Relaxed structures: MgCd5Se3Te3

In MgCd5Se3Te3, every Cd atom was replaced by Zn, Hg or Pb. Each began in the structure of MgCd5Se3Te3, and the atoms and the lattice relaxed within its symmetry.

MgCd5Se3Te3 (P3m1), relaxed in PBEsol:
{"group": "P3m1", "cell": {"a": 4.434, "c": 21.713}, "sites": [["Cd", "1a", 0, 0, 0.4938], ["Cd", "1a", 0, 0, 0.8292], ["Cd", "1c", "2/3", "1/3", 0.008], ["Cd", "1c", "2/3", "1/3", 0.3367], ["Cd", "1c", "2/3", "1/3", 0.6721], ["Mg", "1a", 0, 0, 0.1589], ["Se", "1c", "2/3", "1/3", 0.1293], ["Se", "1c", "2/3", "1/3", 0.4581], ["Se", "1c", "2/3", "1/3", 0.7935], ["Te", "1a", 0, 0, 0.2878], ["Te", "1a", 0, 0, 0.6236], ["Te", "1a", 0, 0, 0.959]]}

MgZn5Se3Te3 (P3m1), relaxed in PBEsol:
{"group": "P3m1", "cell": {"a": 4.17, "c": 20.568}, "sites": [["Mg", "1a", 0, 0, 0.1605], ["Se", "1c", "2/3", "1/3", 0.1193], ["Se", "1c", "2/3", "1/3", 0.4626], ["Se", "1c", "2/3", "1/3", 0.7911], ["Te", "1a", 0, 0, 0.2965], ["Te", "1a", 0, 0, 0.6256], ["Te", "1a", 0, 0, 0.9542], ["Zn", "1a", 0, 0, 0.4975], ["Zn", "1a", 0, 0, 0.826], ["Zn", "1c", "2/3", "1/3", 0.0008], ["Zn", "1c", "2/3", "1/3", 0.3438], ["Zn", "1c", "2/3", "1/3", 0.6721]]}

MgHg5Se3Te3 (P3m1), held on the lattice of MgCd5Se3Te3, relaxed in PBEsol:
{"group": "P3m1", "cell": {"a": 4.434, "c": 21.713}, "sites": [["Hg", "1a", 0, 0, 0.4936], ["Hg", "1a", 0, 0, 0.8301], ["Hg", "1c", "2/3", "1/3", 0.0089], ["Hg", "1c", "2/3", "1/3", 0.3357], ["Hg", "1c", "2/3", "1/3", 0.6717], ["Mg", "1a", 0, 0, 0.158], ["Se", "1c", "2/3", "1/3", 0.1311], ["Se", "1c", "2/3", "1/3", 0.4574], ["Se", "1c", "2/3", "1/3", 0.7935], ["Te", "1a", 0, 0, 0.2869], ["Te", "1a", 0, 0, 0.6233], ["Te", "1a", 0, 0, 0.9599]]}
